Crystal record: BaSrCu2Ge4 (Amm2)

BaSrCu2Ge4 was derived from BaCuGe2 (Cmcm) by making a 1 + 1 superlattice of Ba and Sr (001) planes (on the ordered crystal's own axes).

Structure relaxed by r2SCAN in the program VASP. Relaxed separately: PBEsol (VASP) and the machine-learned potential PET-MAD-S 1.6.

Computing times, on virtual CPUs of a shared Intel Xeon server
Method | k-points | One run
r2SCAN (VASP) | 9×9×9 | not given
r2SCAN (GPAW) | 9×9×9 | 8.5 min on 8 CPUs
PBEsol (VASP) | 9×9×9 | not given
v2-sregTM (VASP) | 9×9×9 | not given
PET-MAD-S 1.6 | n/a | under 1 s on 1 CPU
One run is the wall time to compute the 8-atom cell from scratch, at fixed geometry with those k-points, plus any analysis of its bands, orbitals and charges, which differs between methods.

The density of states is a broadened average over interpolated bands, and can be 20% or more from the value at the Fermi level itself.

Method | Formation energy (eV/atom) | Volume per atom (Å³) | Bulk modulus (GPa) | Density of states within 0.4 eV of E_F (states/eV per atom)
r2SCAN | −0.439 | 21.71 | n/a | 0.37
PBEsol | −0.445 | 21.06 | n/a | 0.40
PET-MAD-S 1.6 | −0.457 | 21.58 | 64 | n/a

It has no band gap in r2SCAN, and the states at the Fermi level are mainly Ge p and Cu d.

At 0 K, PET-MAD-S 1.6 finds no imaginary vibration in a supercell of 64 atoms.

The crystal is orthorhombic (Amm2). Its primitive cell in fractional coordinates:
a, b, c = 4.221, 4.568, 9.292 Å; α, β, γ = 104.23°, 90°, 90°
Cu 0.75 0.3202 0.6403
Cu 0.25 0.6781 0.3563
Ge 0.75 0.4638 0.9276
Ge 0.25 0.5425 0.0851
Ge 0.75 0.7485 0.497
Ge 0.25 0.2468 0.4937
Sr 0.75 0.1073 0.2146
Ba 0.25 0.8927 0.7855